Relaxed structures: Ag2Al3

In Ag2Al3, a fraction x of the Ag atoms was replaced by Pd. Every composition used one cell of 15 atoms with 6 of these sites, and the atoms and the lattice relaxed.

Ag5PdAl9 (R3), relaxed in PBEsol:
{"group": "R3", "cell": {"a": 7.495, "c": 15.828}, "sites": [["Ag", "3a", 0, 0, 0.0569], ["Ag", "3a", 0, 0, 0.7196], ["Ag", "9b", 0.0049, 0.3335, 0.6105], ["Al", "3a", 0, 0, 0.2175], ["Al", "3a", 0, 0, 0.5445], ["Al", "3a", 0, 0, 0.8808], ["Al", "9b", 0.0003, 0.325, 0.4497], ["Al", "9b", 0.0061, 0.6672, 0.0048], ["Pd", "3a", 0, 0, 0.3853]]}

Ag5PdAl9 (R3), relaxed in HSE06:
{"group": "R3", "cell": {"a": 7.547, "c": 15.881}, "sites": [["Ag", "3a", 0, 0, 0.0561], ["Ag", "3a", 0, 0, 0.7184], ["Ag", "9b", 0.0061, 0.3338, 0.6109], ["Al", "3a", 0, 0, 0.217], ["Al", "3a", 0, 0, 0.5433], ["Al", "3a", 0, 0, 0.8796], ["Al", "9b", 0.0004, 0.3247, 0.4501], ["Al", "9b", 0.0074, 0.6671, 0.006], ["Pd", "3a", 0, 0, 0.3845]]}

AgPdAl3 (P3m1), relaxed in r2SCAN:
{"group": "P3m1", "cell": {"a": 4.306, "c": 5.201}, "sites": [["Ag", "1c", "2/3", "1/3", 0.8319], ["Al", "1a", 0, 0, 0.0495], ["Al", "1b", "1/3", "2/3", 0.6294], ["Al", "1c", "2/3", "1/3", 0.3438], ["Pd", "1b", "1/3", "2/3", 0.1455]]}

AgPdAl3 (P3m1), relaxed in PBEsol:
{"group": "P3m1", "cell": {"a": 4.292, "c": 5.184}, "sites": [["Ag", "1c", "2/3", "1/3", 0.8336], ["Al", "1a", 0, 0, 0.0475], ["Al", "1b", "1/3", "2/3", 0.6299], ["Al", "1c", "2/3", "1/3", 0.3449], ["Pd", "1b", "1/3", "2/3", 0.1442]]}

AgPdAl3 (P3m1), relaxed in HSE06:
{"group": "P3m1", "cell": {"a": 4.314, "c": 5.201}, "sites": [["Ag", "1c", "2/3", "1/3", 0.8328], ["Al", "1a", 0, 0, 0.0559], ["Al", "1b", "1/3", "2/3", 0.6261], ["Al", "1c", "2/3", "1/3", 0.3437], ["Pd", "1b", "1/3", "2/3", 0.1415]]}

AgPd5Al9 (R3), relaxed in PBEsol:
{"group": "R3", "cell": {"a": 7.334, "c": 15.483}, "sites": [["Ag", "3a", 0, 0, 0.279], ["Al", "3a", 0, 0, 0.1147], ["Al", "3a", 0, 0, 0.453], ["Al", "3a", 0, 0, 0.7838], ["Al", "9b", 0.0001, 0.656, 0.2137], ["Al", "9b", 0.0002, 0.3396, 0.3381], ["Pd", "3a", 0, 0, 0.6152], ["Pd", "3a", 0, 0, 0.9466], ["Pd", "9b", 0.0051, 0.6671, 0.0508]]}

AgPd5Al9 (R3), relaxed in HSE06:
{"group": "R3", "cell": {"a": 7.36, "c": 15.511}, "sites": [["Ag", "3a", 0, 0, 0.279], ["Al", "3a", 0, 0, 0.1143], ["Al", "3a", 0, 0, 0.453], ["Al", "3a", 0, 0, 0.7836], ["Al", "9b", 0.0001, 0.6549, 0.2134], ["Al", "9b", 0.0002, 0.3404, 0.3388], ["Pd", "3a", 0, 0, 0.6153], ["Pd", "3a", 0, 0, 0.9465], ["Pd", "9b", 0.0055, 0.6672, 0.0505]]}
